Relaxed structures: VS4

In VS4, every S atom was replaced by O, Se or Te. Each began in the structure of VS4, and the atoms and the lattice relaxed within its symmetry.

VS4 (C2/c), relaxed in r2SCAN+D3(BJ) (VASP):
{"group": "C2/c", "cell": {"a": 12.663, "b": 10.386, "c": 6.754, "beta": 112.07}, "sites": [["S", "8f", 0.0123, 0.3451, 0.0271], ["S", "8f", 0.032, 0.1527, 0.0464], ["S", "8f", 0.2239, 0.1964, 0.751], ["S", "8f", 0.2471, 0.0665, 0.5479], ["V", "8f", 0.135, 0.2489, 0.3848]]}

VS4 (C2/c), relaxed in rev-vdW-DF2 (VASP):
{"group": "C2/c", "cell": {"a": 12.692, "b": 10.341, "c": 6.734, "beta": 112.22}, "sites": [["S", "8f", 0.0123, 0.3468, 0.0265], ["S", "8f", 0.0307, 0.1509, 0.0442], ["S", "8f", 0.2246, 0.1974, 0.754], ["S", "8f", 0.2472, 0.0652, 0.5474], ["V", "8f", 0.1343, 0.2489, 0.3841]]}

VS4 (C2/c), relaxed in LDA (SIESTA):
{"group": "C2/c", "cell": {"a": 12.417, "b": 9.997, "c": 6.518, "beta": 111.14}, "sites": [["S", "8f", 0.0143, 0.3512, 0.0232], ["S", "8f", 0.0317, 0.1469, 0.0389], ["S", "8f", 0.2226, 0.1979, 0.7613], ["S", "8f", 0.2467, 0.06, 0.5465], ["V", "8f", 0.1338, 0.2489, 0.3836]]}

VO4 (C2/c), relaxed in r2SCAN+D3(BJ) (VASP):
{"group": "C2/c", "cell": {"a": 10.876, "b": 8.192, "c": 5.577, "beta": 113.3}, "sites": [["O", "8f", 0.008, 0.3368, 0.0239], ["O", "8f", 0.0245, 0.1617, 0.0396], ["O", "8f", 0.232, 0.1845, 0.745], ["O", "8f", 0.2467, 0.0639, 0.5667], ["V", "8f", 0.1327, 0.2489, 0.3825]]}

VO4 (C2/c), relaxed in rev-vdW-DF2 (VASP):
{"group": "C2/c", "cell": {"a": 11.079, "b": 8.252, "c": 5.636, "beta": 114.78}, "sites": [["O", "8f", 0.0046, 0.3369, 0.0214], ["O", "8f", 0.0208, 0.1619, 0.0371], ["O", "8f", 0.2361, 0.184, 0.7464], ["O", "8f", 0.2474, 0.0643, 0.5648], ["V", "8f", 0.1321, 0.2492, 0.3821]]}

VSe4 (C2/c), relaxed in rev-vdW-DF2 (VASP):
{"group": "C2/c", "cell": {"a": 13.278, "b": 10.691, "c": 6.851, "beta": 110.94}, "sites": [["Se", "8f", 0.0158, 0.365, 0.0179], ["Se", "8f", 0.0268, 0.1345, 0.0288], ["Se", "8f", 0.2247, 0.2135, 0.7582], ["Se", "8f", 0.2482, 0.0623, 0.5327], ["V", "8f", 0.1161, 0.2492, 0.3666]]}

VSe4 (C2/c), relaxed in LDA (SIESTA):
{"group": "C2/c", "cell": {"a": 12.793, "b": 10.67, "c": 6.595, "beta": 108.89}, "sites": [["Se", "8f", 0.0193, 0.3693, 0.0147], ["Se", "8f", 0.0304, 0.1313, 0.028], ["Se", "8f", 0.2191, 0.2126, 0.7669], ["Se", "8f", 0.2479, 0.0612, 0.5272], ["V", "8f", 0.1181, 0.2498, 0.369]]}

VTe4 (C2/c), relaxed in r2SCAN+D3(BJ) (VASP):
{"group": "C2/c", "cell": {"a": 14.084, "b": 11.822, "c": 7.304, "beta": 107.9}, "sites": [["Te", "8f", 0.0249, 0.3699, 0.019], ["Te", "8f", 0.0318, 0.1302, 0.0271], ["Te", "8f", 0.2181, 0.2261, 0.7499], ["Te", "8f", 0.249, 0.0647, 0.5205], ["V", "8f", 0.107, 0.2495, 0.3589]]}

VTe4 (C2/c), relaxed in rev-vdW-DF2 (VASP):
{"group": "C2/c", "cell": {"a": 13.712, "b": 12.04, "c": 7.177, "beta": 106.91}, "sites": [["Te", "8f", 0.0261, 0.3705, 0.02], ["Te", "8f", 0.0343, 0.1295, 0.0331], ["Te", "8f", 0.2125, 0.2208, 0.764], ["Te", "8f", 0.2496, 0.0643, 0.5173], ["V", "8f", 0.116, 0.2495, 0.3674]]}
